Orthorhombic TaPd3Si5 from first principles

TaPd3Si5 was built from TaNi3Si5 (Imm2; itself made from NiSi2 by substitution) by replacing Ni by Pd.

The geometry is from r2SCAN (VASP, 450 eV cutoff) under symmetry constraints. Single-point runs followed with LDA (GPAW). Values from PBEsol (VASP) follow a separate relaxation.

Computing times, on virtual CPUs of a shared Intel Xeon server
Method | k-points | One run
r2SCAN (VASP) | 8×8×8 | not given
r2SCAN (GPAW) | 8×8×8 | 14 min on 8 CPUs
PBEsol (VASP) | 8×8×8 | not given
LDA (GPAW) | 8×8×8 | 7.5 min on 4 CPUs
MS-PBEl (VASP) | 8×8×8 | not given
LAK (VASP) | 8×8×8 | not given
One run is the wall time to compute the 9-atom cell from scratch, at fixed geometry with those k-points, plus any analysis of its bands, orbitals and charges, which differs between methods.

The density of states is a broadened average over interpolated bands, and can be 20% or more from the value at the Fermi level itself.

The crystal is orthorhombic, Imm2 (No. 44), with a = 4.074 Å, b = 13.074 Å, c = 5.607 Å. Its sites are Si 4d (0, 0.3413, 0.243), 4d (0, 0.3333, 0.761), 2a (0, 0, 0.234); Pd 4d (0, 0.1767, 0.004), 2b (1/2, 0, 0.485); Ta 2a (0, 0, 0.765).

Property | r2SCAN | PBEsol | LDA
Formation energy (eV/atom) | −0.122 | −0.226 | n/a
Volume per atom (Å³) | 16.59 | 16.35 | n/a
Density of states at E_F (states/eV per atom) | 0.41 | 0.52 | 0.48

It has no band gap in r2SCAN, and the states at the Fermi level are mainly Pd d and Ta d. The machine-learned potential MACE-MPA-0 has no result, as it relaxes the crystal to another structure.